Relaxed structures from a DFT study of Ti on Y's site in Y3Al5O12 (Ia-3d)

They can include metastable forms and reference structures, such as a clean host or a free molecule. Learned potentials proposed many of the starting structures, and made any amorphous part.

A periodic cell (Al20O48TiY11, charge +1), relaxed in r2SCAN:
80
Lattice="6.0052 6.0052 -6.0052 6.0052 6.0052 6.0052 6.0052 -6.0052 -6.0052" pbc="T T T"
O 11.841 0.524 -10.148
Al 10.568 -0.001 -9.013
Al 9.023 2.997 -9.007
Al 14.979 2.998 -8.989
O 13.206 2.324 -8.624
O 9.421 1.202 -8.413
Al 12.002 2.986 -7.501
O 8.415 3.371 -7.22
O 7.783 -0.371 -6.611
O 6.612 -4.226 -6.367
O 11.409 1.78 -6.365
O 12.604 4.215 -6.376
Al 9.005 -1.505 -6.006
Y 9.01 1.498 -6.014
Al 9.02 4.493 -5.989
Y 15.015 4.505 -6.003
Al 6.04 5.984 -6.001
Al 11.998 6.001 -6.003
O 6.602 1.794 -5.633
O 10.242 -0.375 -5.441
O 13.789 6.374 -5.403
O 7.817 5.617 -5.32
O 8.407 -2.644 -4.785
O 14.419 2.626 -4.801
O 9.615 3.355 -4.786
Y 6.025 -2.991 -4.502
Al 6.001 3.029 -4.514
Y 12.011 3.005 -4.504
O 6.373 -0.614 -4.225
O 12.398 0.598 -4.23
O 11.6 5.408 -4.208
O 8.624 1.223 -3.606
O 15.425 4.799 -3.606
O 9.179 7.142 -3.525
O 4.809 2.4 -3.373
O 7.2 3.714 -3.386
O 13.237 8.403 -3.375
Y 4.506 -0.001 -3.005
Al 7.497 0.001 -3.005
Y 10.51 0 -3.007
Al 3.018 3.004 -3.011
Al 8.982 3.006 -3.025
Ti 7.512 5.986 -2.996
Al 10.453 6.006 -3.005
Y 13.514 6.005 -3.004
O 4.803 -2.397 -2.64
O 10.78 2.433 -2.631
O 13.237 3.607 -2.637
O 9.192 4.858 -2.479
O 8.629 -1.216 -2.404
O 2.639 1.219 -2.393
O 5.826 5.475 -1.862
O 6.372 0.615 -1.785
O 11.6 6.604 -1.799
Y 6.019 2.983 -1.503
Al 12.017 3 -1.502
Y 12.01 9.001 -1.506
O 8.405 2.642 -1.226
O 3.634 3.391 -1.223
O 9.615 8.653 -1.226
O 7.816 6.384 -0.721
O 4.205 -0.366 -0.608
O 10.245 0.373 -0.568
O 11.382 4.221 -0.392
Y 2.985 1.498 -0.017
Al 9.005 1.5 -0.006
Y 8.996 4.501 0.016
Al 6.034 6.025 -0.011
Al 11.997 6.009 -0.005
Al 9.015 7.511 -0.031
O 5.376 1.783 0.389
O 6.612 4.225 0.356
O 11.408 10.231 0.351
O 10.205 6.369 0.6
O 9.639 2.61 1.216
Al 6.011 3.006 1.498
O 8.643 4.783 2.384
O 4.772 3.57 2.626
Al 7.519 6.005 2.998
O 6.389 5.405 4.217

A periodic cell (Al20O48TiY11, charge -1, atomic moments summing to 1.7 μB), relaxed in r2SCAN:
80
Lattice="6.0052 6.0052 -6.0052 6.0052 6.0052 6.0052 6.0052 -6.0052 -6.0052" pbc="T T T"
O 11.658 0.633 -10.221
Al 10.553 -0.001 -9.012
O 13.243 2.43 -8.621
O 9.389 1.209 -8.415
Al 12.018 2.997 -7.507
O 8.412 3.36 -7.223
O 7.795 -0.367 -6.616
O 6.616 -4.221 -6.39
O 11.395 1.79 -6.374
O 12.61 4.217 -6.367
Al 9.011 -1.505 -6.015
Y 9.012 1.499 -6.012
Al 9.003 4.5 -6.002
Y 15.02 4.503 -6.005
Al 6.02 6 -5.981
O 6.605 1.788 -5.647
O 10.229 -0.373 -5.415
O 7.778 5.613 -5.433
O 13.8 6.371 -5.4
O 8.402 -2.62 -4.791
O 14.416 2.642 -4.794
O 9.627 3.367 -4.797
Y 6.032 -3.058 -4.487
Al 6.013 3.01 -4.508
Y 12.009 3.006 -4.503
O 6.374 -0.594 -4.219
O 12.373 0.609 -4.217
O 11.632 5.408 -4.216
O 8.65 1.21 -3.616
O 15.394 4.794 -3.604
O 9.363 7.215 -3.64
O 4.798 2.401 -3.374
O 7.238 3.587 -3.395
O 13.226 8.398 -3.373
Al 3.011 -3.002 -3.012
Y 4.501 0 -3.006
Al 7.511 0 -3.006
Y 10.511 -0.001 -3.005
Al 3.011 3.001 -2.999
Al 8.998 3.029 -3.01
Ti 7.51 5.992 -2.994
Al 10.468 6.005 -3.006
Y 13.512 6.003 -3.004
Al 8.996 8.98 -3.002
O 4.796 -2.402 -2.637
O 10.794 2.408 -2.632
O 13.226 3.61 -2.638
O 8.651 -1.208 -2.396
O 2.634 1.214 -2.411
O 9.368 4.791 -2.37
O 6.375 0.593 -1.792
O 5.649 5.369 -1.793
O 11.632 6.603 -1.795
Al 12.011 3.008 -1.499
Y 6.031 3.054 -1.525
Y 12.008 9.004 -1.505
O 8.401 2.618 -1.22
O 3.598 3.355 -1.212
O 9.626 8.642 -1.216
O 4.215 -0.371 -0.606
O 10.228 0.371 -0.595
O 7.778 6.395 -0.589
O 11.418 4.211 -0.355
Y 8.986 4.526 -0.055
Al 5.999 0.005 -0.004
Al 9.01 1.503 0.003
Al 6.019 6.009 -0.03
Al 12.004 5.999 -0.002
Al 9.003 7.509 -0.011
Y 2.979 1.477 0.051
O 5.413 1.794 0.35
O 6.616 4.218 0.379
O 11.395 10.219 0.363
O 10.218 6.375 0.598
O 9.603 2.648 1.205
Al 6.006 2.995 1.495
O 8.639 4.789 2.404
O 4.788 3.595 2.627
Al 7.505 6.004 2.999
O 6.365 5.395 4.207

A periodic cell (Al20O48TiY11, atomic moments summing to 0.9 μB), relaxed in r2SCAN:
80
Lattice="6.0052 6.0052 -6.0052 6.0052 6.0052 6.0052 6.0052 -6.0052 -6.0052" pbc="T T T"
O 11.757 0.561 -10.179
Al 10.556 -0.001 -9.012
Al 14.988 2.982 -8.995
O 13.22 2.355 -8.617
O 9.402 1.207 -8.415
Al 12.011 2.991 -7.501
O 8.412 3.367 -7.224
O 7.789 -0.371 -6.613
O 6.616 -4.225 -6.378
O 11.403 1.785 -6.368
O 12.609 4.217 -6.372
Al 9.008 -1.505 -6.007
Y 9.015 1.496 -6.012
Al 9.011 4.495 -5.997
Y 15.02 4.508 -6.004
Al 6.033 5.99 -5.988
O 6.605 1.788 -5.642
O 10.239 -0.376 -5.429
O 7.801 5.612 -5.361
O 13.794 6.375 -5.403
O 8.401 -2.633 -4.786
O 14.416 2.635 -4.794
O 9.618 3.362 -4.791
Y 6.026 -3.03 -4.493
Al 6.007 3.016 -4.514
Y 12.006 3.005 -4.503
O 6.374 -0.608 -4.224
O 12.388 0.603 -4.223
O 11.62 5.409 -4.213
O 8.633 1.217 -3.61
O 15.407 4.796 -3.602
O 9.263 7.173 -3.567
O 4.802 2.401 -3.375
O 7.214 3.657 -3.396
O 13.232 8.402 -3.376
Al 3.015 -3.005 -3.009
Y 4.507 -0.001 -3.005
Al 7.501 -0.001 -3.005
Y 10.51 -0.001 -3.006
Al 3.015 3.003 -3.003
Al 8.984 3.021 -3.021
Ti 7.507 5.997 -2.999
Al 10.466 6.006 -3.006
Y 13.514 6.004 -3.006
O 4.8 -2.402 -2.635
O 10.783 2.423 -2.631
O 13.232 3.606 -2.635
O 8.635 -1.216 -2.401
O 2.637 1.217 -2.399
O 9.265 4.836 -2.445
O 6.374 0.607 -1.787
O 5.751 5.443 -1.837
O 11.619 6.6 -1.797
Y 6.025 3.026 -1.515
Al 12.014 3 -1.502
Y 12.006 9.003 -1.509
O 8.401 2.632 -1.226
O 3.62 3.378 -1.216
O 9.619 8.648 -1.22
O 7.802 6.394 -0.658
O 4.21 -0.37 -0.605
O 10.239 0.374 -0.583
O 11.396 4.214 -0.379
Al 5.997 0.003 -0.001
Y 2.985 1.489 0.024
Al 9.008 1.503 -0.005
Y 8.991 4.513 -0.027
Al 6.032 6.019 -0.022
Al 12.001 6.001 -0.004
Al 9.009 7.513 -0.017
O 5.391 1.789 0.374
O 6.615 4.224 0.367
O 11.402 10.224 0.356
O 10.214 6.373 0.598
O 9.625 2.625 1.21
Al 6.008 3.003 1.497
O 8.642 4.786 2.392
O 4.777 3.581 2.625
Al 7.515 6.004 2.999
O 6.381 5.401 4.215

A periodic cell (Al20O48TiY11, charge +1), relaxed in r2SCAN:
80
Lattice="6.0052 6.0052 -6.0052 6.0052 6.0052 6.0052 6.0052 -6.0052 -6.0052" pbc="T T T"
O 11.808 0.518 -10.205
Al 9.025 -2.984 -9.023
Al 10.577 0.005 -9.019
Al 14.947 2.986 -8.993
O 13.193 2.447 -8.647
O 9.424 1.207 -8.42
Al 11.99 3.01 -7.511
O 8.399 3.371 -7.231
O 7.782 -0.37 -6.625
O 6.616 -4.234 -6.381
O 11.409 1.78 -6.388
O 12.586 4.227 -6.368
Al 9.009 -1.499 -6.022
Y 9.019 1.491 -6.036
Al 9.026 4.474 -6.006
Y 14.994 4.509 -6.024
Al 11.985 6.003 -6.001
O 6.607 1.791 -5.652
O 10.253 -0.373 -5.473
O 13.778 6.381 -5.409
O 7.788 5.576 -5.29
O 8.415 -2.643 -4.809
O 14.429 2.655 -4.791
O 9.621 3.345 -4.799
Y 6.024 -2.983 -4.498
Al 5.983 3.014 -4.547
Y 12.017 2.995 -4.512
O 6.381 -0.617 -4.231
O 12.367 0.613 -4.215
O 11.59 5.415 -4.21
O 8.618 1.222 -3.612
O 15.425 4.81 -3.604
O 9.126 7.091 -3.576
O 7.214 3.733 -3.454
O 4.821 2.409 -3.375
O 13.227 8.401 -3.384
Ti 7.501 5.785 -3.243
Y 4.5 -0.006 -3.021
Al 7.494 -0.004 -3.004
Y 10.503 -0.009 -3.024
Al 9.016 2.982 -3.026
Al 10.434 6.007 -3.01
Y 13.509 6.005 -3.016
O 4.773 -2.38 -2.64
O 10.784 2.424 -2.632
O 13.236 3.612 -2.64
O 9.195 4.825 -2.501
O 8.639 -1.204 -2.402
O 2.638 1.226 -2.405
O 5.885 5.45 -1.933
O 6.362 0.609 -1.789
O 11.586 6.605 -1.809
Y 6.021 2.983 -1.506
Al 12.018 3.003 -1.507
Y 11.992 8.991 -1.524
O 8.387 2.643 -1.246
O 3.638 3.39 -1.234
O 9.6 8.636 -1.234
O 4.181 -0.36 -0.606
O 10.222 0.382 -0.595
O 7.818 6.379 -0.551
O 11.383 4.223 -0.399
Al 11.991 -0.01 -0.036
Y 2.979 1.51 -0.034
Al 8.989 1.51 -0.014
Y 8.983 4.522 0.009
Al 6.064 6.032 -0.022
Al 11.999 6.005 -0.012
Al 9.021 7.518 0
O 6.588 4.211 0.349
O 11.389 10.228 0.333
O 5.363 1.782 0.374
O 10.235 6.382 0.611
O 9.626 2.615 1.207
Al 5.996 2.999 1.49
O 8.625 4.791 2.373
O 4.752 3.548 2.617
Al 9.011 3.004 2.989
Al 7.51 6.017 2.987
O 6.386 5.406 4.212

A periodic cell (Al40O96TiY23, charge +1), relaxed in r2SCAN:
160
Lattice="0 0 -12.0104 0 12.0104 0 12.0104 0 0" pbc="T T T"
Al 8.995 1.493 -11.999
Al 3.007 4.493 -11.998
Y 9.015 4.491 -12.008
Al 3.023 10.475 -12.005
Al 5.987 12.001 -12.006
O 11.398 10.22 -11.671
O 5.366 1.765 -11.621
O 6.601 4.203 -11.63
O 0.613 7.792 -11.639
O 7.777 0.356 -11.397
O 4.217 5.629 -11.389
O 10.23 6.368 -11.405
O 1.791 11.571 -11.281
O 9.641 2.601 -10.783
O 2.403 3.347 -10.791
O 8.422 8.642 -10.8
O 3.616 9.347 -10.797
Y 0.028 3.011 -10.486
Al 6.005 2.978 -10.505
Y 6.017 8.989 -10.517
Al 11.991 9.012 -10.543
O 11.821 0.509 -10.192
O 0.375 5.39 -10.221
O 6.372 6.615 -10.221
O 5.588 11.404 -10.213
O 3.119 1.075 -9.576
O 8.639 4.783 -9.62
O 2.612 7.234 -9.606
O 9.427 10.805 -9.614
O 7.232 2.379 -9.372
O 4.756 3.517 -9.379
O 10.827 8.406 -9.378
O 1.212 9.735 -9.447
Ti 1.502 11.779 -9.241
Al 2.94 2.984 -8.976
Al 9.02 2.997 -9.005
Al 1.496 6.001 -9.003
Y 4.502 5.99 -9.009
Al 7.511 6.003 -9.013
Y 10.51 5.992 -9.005
Al 3.014 8.983 -9.026
Al 9.028 9.012 -9.017
Al 4.433 12.006 -9.015
Y 7.507 12.007 -9.011
Al 10.581 12.003 -9.012
O 7.237 9.62 -8.651
O 1.191 2.43 -8.63
O 10.79 3.618 -8.633
O 4.785 8.439 -8.641
O 3.192 10.828 -8.498
O 9.436 1.195 -8.41
O 2.637 4.795 -8.407
O 8.649 7.222 -8.413
O 11.897 11.443 -7.934
O 5.579 0.597 -7.812
O 6.367 5.39 -7.808
O 0.369 6.62 -7.793
Y 5.997 3 -7.507
Al 12.005 3.01 -7.497
Y 0.02 8.99 -7.507
Al 6.018 9.019 -7.514
O 3.6 2.634 -7.221
O 8.412 3.36 -7.222
O 2.39 8.652 -7.249
O 9.648 9.397 -7.243
O 1.813 0.378 -6.571
O 10.223 5.639 -6.608
O 4.218 6.383 -6.626
O 7.782 11.645 -6.629
O 11.414 1.786 -6.372
O 0.602 4.226 -6.365
O 6.613 7.798 -6.387
O 5.373 10.235 -6.406
Al 0.064 0.032 -6.021
Al 5.994 0.003 -6.01
Al 3.011 1.511 -5.996
Y 9.018 1.5 -6.008
Y 2.999 4.51 -6.001
Al 9.009 4.501 -6.006
Al -0.001 6.006 -6.001
Al 6.004 6.006 -6.01
Al 3.002 7.516 -6.022
Y 9.008 7.509 -6.011
Y 2.975 10.533 -5.996
Al 9.009 10.513 -6.029
O 0.601 10.227 -5.66
O 6.603 1.785 -5.647
O 5.398 4.219 -5.638
O 11.407 7.802 -5.647
O 10.258 11.639 -5.49
O 4.226 0.374 -5.388
O 7.791 5.637 -5.41
O 1.789 6.386 -5.408
O 2.403 2.643 -4.781
O 9.616 3.369 -4.788
O 3.6 8.648 -4.805
O 8.413 9.387 -4.804
Y 0.004 3.007 -4.497
Al 6.005 3.001 -4.506
Y 5.999 9.01 -4.516
Al 12.007 9.02 -4.514
O 0.366 0.601 -4.211
O 11.645 5.404 -4.215
O 5.635 6.612 -4.222
O 6.376 11.397 -4.224
O 8.647 1.199 -3.617
O 3.369 4.793 -3.602
O 9.379 7.22 -3.613
O 2.629 10.796 -3.617
O 4.792 2.4 -3.368
O 7.223 3.597 -3.37
O 1.21 8.41 -3.381
O 10.797 9.629 -3.379
Al 1.507 0.004 -3.006
Y 4.504 0.003 -3.016
Y 10.512 -0.001 -3.017
Al 3.004 3.007 -3.002
Al 9.01 2.997 -3.002
Y 1.502 6.002 -3.006
Al 4.505 6.007 -3.005
Y 7.507 6.001 -3.006
Al 10.509 6.002 -3
Al 3 9.008 -3.013
Al 9.007 9.007 -3.011
Al 7.504 12.004 -3.004
O 10.795 2.382 -2.624
O 1.214 3.599 -2.621
O 7.219 8.408 -2.645
O 4.785 9.613 -2.639
O 2.635 1.214 -2.387
O 9.379 4.785 -2.395
O 3.369 7.224 -2.402
O 8.642 10.796 -2.392
O 6.365 0.594 -1.785
O 5.635 5.395 -1.787
O 11.645 6.605 -1.784
O 0.392 11.412 -1.772
Al 0.001 2.986 -1.492
Y 6.006 2.997 -1.499
Al 6 9.002 -1.511
Y 12.006 8.985 -1.517
O 8.401 2.621 -1.208
O 3.607 3.361 -1.205
O 9.613 8.63 -1.224
O 2.391 9.379 -1.216
O 10.228 0.367 -0.57
O 1.793 5.626 -0.597
O 7.795 6.362 -0.599
O 4.186 11.64 -0.601
O 0.614 1.758 -0.355
O 11.414 4.202 -0.36
O 5.401 7.784 -0.378
O 6.592 10.217 -0.365
Y 2.984 1.501 -0.018
Al 0.003 5.995 0
Al 6.007 5.997 0
Y 3.008 7.491 -0.023
Al 9.014 7.497 -0.005
Y 8.997 10.5 -0.018
Al 11.999 11.992 -0.025

A periodic cell (Al40O96TiY23, charge -1, atomic moments summing to 1.7 μB), relaxed in r2SCAN:
160
Lattice="0 0 -12.0104 0 12.0104 0 12.0104 0 0" pbc="T T T"
Y 2.972 1.482 -11.957
Al 9.006 1.498 -12.005
Y 9.02 4.499 -12
Al 0.004 5.999 -12.005
Y 2.999 7.507 -12.004
Al 2.994 10.508 -12.003
Y 9.017 10.511 -12.002
Al 0.011 12.007 -11.982
Al 5.995 12.008 -12.004
O 5.409 1.785 -11.638
O 6.611 4.215 -11.64
O 0.602 7.794 -11.649
O 11.391 10.219 -11.644
O 7.789 0.365 -11.405
O 4.221 5.634 -11.411
O 10.224 6.375 -11.405
O 1.769 11.62 -11.429
O 9.605 2.631 -10.792
O 2.394 3.384 -10.791
O 8.405 8.639 -10.796
O 3.622 9.375 -10.8
Y 0.031 2.949 -10.489
Al 6.007 2.998 -10.506
Al 0.01 9.017 -10.511
Y 5.997 9.016 -10.507
O 11.659 0.634 -10.218
O 0.375 5.41 -10.222
O 6.377 6.609 -10.223
O 5.624 11.405 -10.215
O 3.355 1.211 -9.642
O 8.643 4.79 -9.609
O 2.646 7.217 -9.619
O 9.389 10.804 -9.614
O 7.224 2.397 -9.373
O 4.791 3.603 -9.378
O 10.801 8.408 -9.38
O 1.234 9.594 -9.398
Al 4.458 0 -9.008
Y 7.507 0 -9.009
Al 10.556 0 -9.008
Al 2.992 2.975 -9.004
Al 9.019 2.996 -9.005
Al 1.511 6.006 -9.008
Y 4.504 6.006 -9.008
Al 7.511 6.005 -9.008
Y 10.522 6.006 -9.007
Al 2.993 9.036 -9.012
Al 9.019 9.014 -9.011
Ti 1.501 12.006 -9.002
O 1.234 2.421 -8.617
O 10.8 3.604 -8.635
O 4.791 8.408 -8.638
O 7.225 9.614 -8.644
O 9.389 1.208 -8.403
O 2.646 4.795 -8.396
O 8.643 7.221 -8.406
O 3.356 10.799 -8.373
O 5.625 0.605 -7.801
O 6.377 5.402 -7.793
O 0.375 6.602 -7.794
O 11.657 11.376 -7.796
Al 0.009 2.995 -7.505
Y 5.997 2.995 -7.509
Al 6.008 9.013 -7.51
Y 0.031 9.061 -7.526
O 3.623 2.636 -7.216
O 8.405 3.371 -7.22
O 2.394 8.627 -7.225
O 9.604 9.38 -7.223
O 1.768 0.39 -6.591
O 10.224 5.636 -6.61
O 4.221 6.378 -6.604
O 7.789 11.646 -6.611
O 11.391 1.792 -6.372
O 0.602 4.218 -6.366
O 6.611 7.796 -6.376
O 5.409 10.226 -6.377
Y 2.972 10.529 -6.058
Al 0.01 0.004 -6.033
Al 5.995 0.003 -6.012
Al 2.993 1.503 -6.014
Y 9.016 1.499 -6.013
Y 2.999 4.503 -6.012
Al 9.01 4.505 -6.006
Al 0.004 6.012 -6.011
Al 6.008 6.008 -6.007
Al 3.004 7.513 -6.003
Y 9.02 7.512 -6.016
Al 9.006 10.513 -6.01
O 6.609 1.788 -5.637
O 5.405 4.22 -5.635
O 11.407 7.798 -5.647
O 0.609 10.227 -5.624
O 4.213 0.372 -5.404
O 7.796 5.64 -5.402
O 1.792 6.376 -5.397
O 10.223 11.641 -5.405
O 2.401 2.641 -4.791
O 9.609 3.373 -4.788
O 3.607 8.65 -4.795
O 8.402 9.379 -4.793
Y 0.004 2.996 -4.504
Al 6.005 3.002 -4.504
Al -0.001 9.006 -4.51
Y 5.994 9.019 -4.509
O 0.358 0.612 -4.214
O 11.64 5.406 -4.219
O 5.638 6.611 -4.217
O 6.37 11.41 -4.219
O 8.636 1.215 -3.606
O 3.374 4.789 -3.603
O 9.376 7.22 -3.609
O 2.628 10.796 -3.598
O 4.79 2.398 -3.373
O 7.218 3.606 -3.369
O 1.211 8.399 -3.373
O 10.793 9.607 -3.374
Al 1.493 0 -3.003
Y 4.492 0.001 -3.002
Al 7.502 0 -3.003
Y 10.51 0.001 -3.002
Al 2.999 2.997 -2.996
Al 9.006 3.001 -3
Y 1.501 6.005 -3.003
Al 4.505 6.005 -3.003
Y 7.507 6.005 -3.003
Al 10.509 6.005 -3.002
Al 2.999 9.013 -3.009
Al 9.006 9.009 -3.005
O 10.793 2.404 -2.63
O 1.211 3.611 -2.632
O 7.218 8.404 -2.637
O 4.79 9.613 -2.633
O 2.628 1.214 -2.407
O 9.376 4.791 -2.397
O 3.373 7.221 -2.404
O 8.636 10.796 -2.399
O 6.37 0.602 -1.787
O 5.638 5.399 -1.788
O 11.64 6.605 -1.786
O 0.357 11.399 -1.792
Al 0 3.005 -1.494
Y 5.994 2.993 -1.496
Y 0.004 9.014 -1.501
Al 6.005 9.009 -1.502
O 8.402 2.632 -1.212
O 3.607 3.361 -1.211
O 9.609 8.637 -1.218
O 2.401 9.369 -1.215
O 10.223 0.371 -0.6
O 1.792 5.635 -0.609
O 7.796 6.371 -0.604
O 4.214 11.639 -0.601
O 0.61 1.784 -0.381
O 11.407 4.213 -0.358
O 5.405 7.79 -0.371
O 6.609 10.223 -0.369
Al 3.004 4.497 -0.002
Al 6.008 6.003 0.001
Al 9.01 7.506 0.001

A periodic cell (Al40O96TiY23, atomic moments summing to 0.9 μB), relaxed in r2SCAN:
160
Lattice="0 0 -12.0104 0 12.0104 0 12.0104 0 0" pbc="T T T"
Y 2.98 1.484 -11.983
Al 9.011 1.492 -12
Al 3.002 4.496 -12.003
Y 9.017 4.497 -12.004
Al 0.003 5.999 -12.006
Al 6.006 5.999 -12.008
Al 3.002 10.499 -12.002
Al 0.028 11.994 -11.987
Al 5.995 12.005 -12.003
O 11.401 10.221 -11.653
O 5.386 1.777 -11.624
O 6.606 4.209 -11.631
O 0.607 7.793 -11.642
O 7.787 0.364 -11.401
O 4.218 5.629 -11.397
O 10.224 6.373 -11.407
O 1.797 11.616 -11.361
O 9.627 2.616 -10.784
O 2.39 3.366 -10.785
O 8.41 8.64 -10.797
O 3.612 9.365 -10.798
Y 0.022 2.975 -10.492
Al 6.002 2.992 -10.5
Al 0.001 9.018 -10.518
Y 5.999 9.006 -10.513
O 11.758 0.563 -10.175
O 0.372 5.396 -10.221
O 6.372 6.611 -10.218
O 5.609 11.406 -10.212
O 3.255 1.168 -9.571
O 8.643 4.785 -9.61
O 2.626 7.227 -9.609
O 9.404 10.806 -9.612
O 7.226 2.393 -9.371
O 4.773 3.576 -9.373
O 10.803 8.407 -9.381
O 1.206 9.662 -9.4
Al 4.456 0.001 -9.009
Y 7.506 0 -9.009
Al 10.557 0 -9.009
Al 2.974 2.98 -8.991
Al 9.017 2.995 -9.002
Al 1.499 6.005 -9.008
Y 4.495 6.005 -9.008
Al 7.512 6.006 -9.008
Y 10.518 6.006 -9.008
Al 2.975 9.03 -9.024
Al 9.018 9.016 -9.014
Ti 1.501 12.004 -9.002
O 1.206 2.353 -8.613
O 10.802 3.604 -8.634
O 4.773 8.435 -8.642
O 7.226 9.618 -8.645
O 9.404 1.204 -8.404
O 2.626 4.784 -8.406
O 8.643 7.226 -8.405
O 3.256 10.843 -8.447
O 5.609 0.604 -7.804
O 6.372 5.4 -7.798
O 0.372 6.615 -7.793
O 11.756 11.448 -7.84
Al 0.001 2.994 -7.496
Y 5.999 3.004 -7.503
Y 0.022 9.033 -7.522
Al 6.002 9.018 -7.516
O 3.612 2.644 -7.219
O 8.409 3.371 -7.219
O 2.391 8.645 -7.231
O 9.627 9.395 -7.231
O 1.796 0.392 -6.659
O 10.224 5.638 -6.608
O 4.218 6.381 -6.618
O 7.787 11.647 -6.616
O 11.401 1.789 -6.363
O 0.606 4.218 -6.372
O 6.606 7.802 -6.385
O 5.386 10.233 -6.392
Al 0.027 0.016 -6.027
Al 5.995 0.006 -6.013
Al 3.001 1.51 -6.016
Y 9.013 1.505 -6.004
Y 3.003 4.508 -6.002
Al 9.01 4.506 -6.002
Al 0.002 6.012 -6.009
Al 6.006 6.011 -6.008
Al 3.002 7.514 -6.013
Y 9.016 7.513 -6.011
Y 2.981 10.525 -6.03
Al 9.011 10.519 -6.016
O 6.603 1.789 -5.638
O 5.402 4.225 -5.633
O 11.409 7.803 -5.646
O 0.612 10.233 -5.642
O 4.21 0.373 -5.404
O 7.794 5.642 -5.405
O 1.789 6.38 -5.404
O 10.239 11.645 -5.432
O 2.396 2.634 -4.791
O 9.611 3.375 -4.783
O 3.604 8.649 -4.801
O 8.407 9.387 -4.799
Y 0 3.005 -4.499
Al 6.002 3.005 -4.502
Al 0.001 9.016 -4.511
Y 5.997 9.014 -4.51
O 0.376 0.602 -4.225
O 11.642 5.405 -4.219
O 5.634 6.612 -4.219
O 6.37 11.408 -4.223
O 8.641 1.21 -3.608
O 3.37 4.787 -3.603
O 9.379 7.222 -3.611
O 2.63 10.796 -3.612
O 4.788 2.399 -3.37
O 7.219 3.603 -3.366
O 1.213 8.405 -3.378
O 10.795 9.621 -3.378
Al 1.503 0 -3.003
Y 4.495 0 -3.002
Al 7.501 0 -3.003
Y 10.518 0.001 -3.002
Al 3 2.998 -2.996
Al 9.007 3 -2.997
Y 1.501 6.004 -3.003
Al 4.504 6.004 -3.003
Y 7.506 6.005 -3.003
Al 10.509 6.006 -3.002
Al 3 9.011 -3.009
Al 9.007 9.011 -3.008
O 10.795 2.39 -2.626
O 1.213 3.604 -2.627
O 7.219 8.407 -2.64
O 4.789 9.611 -2.636
O 2.63 1.214 -2.393
O 9.379 4.789 -2.395
O 3.371 7.221 -2.404
O 8.641 10.8 -2.397
O 6.37 0.603 -1.783
O 5.634 5.397 -1.786
O 11.643 6.605 -1.785
O 0.376 11.409 -1.781
Al 0.001 2.995 -1.493
Y 5.996 2.996 -1.495
Y 0 9.005 -1.506
Al 6.003 9.005 -1.504
O 8.407 2.624 -1.206
O 3.604 3.361 -1.205
O 9.611 8.635 -1.222
O 2.396 9.374 -1.216
O 10.239 0.366 -0.573
O 1.79 5.63 -0.602
O 7.794 6.368 -0.601
O 4.211 11.637 -0.601
O 0.613 1.777 -0.363
O 11.409 4.207 -0.358
O 5.402 7.786 -0.373
O 6.604 10.221 -0.368
Y 3.003 7.501 -0.003
Al 9.01 7.504 -0.003
Y 9.014 10.506 -0.002

A periodic cell (Al20O48TiY11, charge +1), relaxed in HSE06:
80
Lattice="6.0052 6.0052 -6.0052 6.0052 6.0052 6.0052 6.0052 -6.0052 -6.0052" pbc="T T T"
O 11.834 0.505 -10.204
Al 9.027 -2.982 -9.018
Al 10.59 0.004 -9.016
Al 14.934 2.995 -8.988
O 13.185 2.501 -8.648
O 9.431 1.202 -8.422
Al 11.988 3.022 -7.506
O 8.403 3.359 -7.227
O 7.787 -0.36 -6.628
O 6.619 -4.236 -6.375
O 11.414 1.788 -6.381
O 12.584 4.23 -6.353
Al 9.01 -1.497 -6.024
Y 9.022 1.489 -6.04
Al 9.035 4.465 -6.013
Y 14.992 4.514 -6.025
Al 11.982 6.007 -5.998
O 6.601 1.794 -5.662
O 10.252 -0.367 -5.481
O 13.78 6.379 -5.404
O 7.791 5.551 -5.291
O 8.416 -2.642 -4.813
O 14.431 2.67 -4.789
O 9.624 3.336 -4.803
Al 5.967 3.008 -4.555
Y 6.027 -2.979 -4.492
Y 12.022 2.997 -4.507
O 6.376 -0.613 -4.224
O 12.358 0.616 -4.203
O 11.589 5.42 -4.204
O 8.627 1.218 -3.615
O 15.428 4.817 -3.601
O 9.087 7.064 -3.588
O 7.213 3.729 -3.466
O 4.824 2.41 -3.369
O 13.223 8.397 -3.376
Ti 7.502 5.719 -3.302
Y 4.499 -0.004 -3.02
Al 7.495 0 -3.003
Y 10.505 -0.011 -3.026
Al 9.026 2.972 -3.028
Al 10.42 6.009 -3.013
Y 13.509 6.007 -3.013
O 4.771 -2.373 -2.643
O 10.793 2.427 -2.634
O 13.234 3.617 -2.641
O 9.175 4.825 -2.509
O 8.651 -1.19 -2.399
O 2.642 1.224 -2.404
O 5.919 5.435 -1.957
O 6.357 0.611 -1.792
O 11.58 6.604 -1.815
Y 6.024 2.986 -1.504
Al 12.021 3.004 -1.502
Y 11.987 8.984 -1.526
O 8.386 2.646 -1.246
O 3.636 3.383 -1.227
O 9.595 8.644 -1.227
O 4.174 -0.353 -0.605
O 10.216 0.382 -0.59
O 7.824 6.379 -0.51
O 11.387 4.218 -0.391
Al 11.982 -0.012 -0.045
Y 2.977 1.512 -0.032
Al 8.988 1.514 -0.011
Y 8.978 4.528 0.011
Al 6.077 6.038 -0.019
Al 11.996 6.003 -0.01
Al 9.022 7.521 0.009
O 6.59 4.207 0.347
O 11.384 10.222 0.319
O 5.363 1.788 0.367
O 10.234 6.379 0.618
O 9.624 2.623 1.204
Al 5.995 2.996 1.492
O 8.628 4.797 2.377
O 4.753 3.538 2.623
Al 9.014 3.006 2.988
Al 7.51 6.018 2.99
O 6.379 5.406 4.208
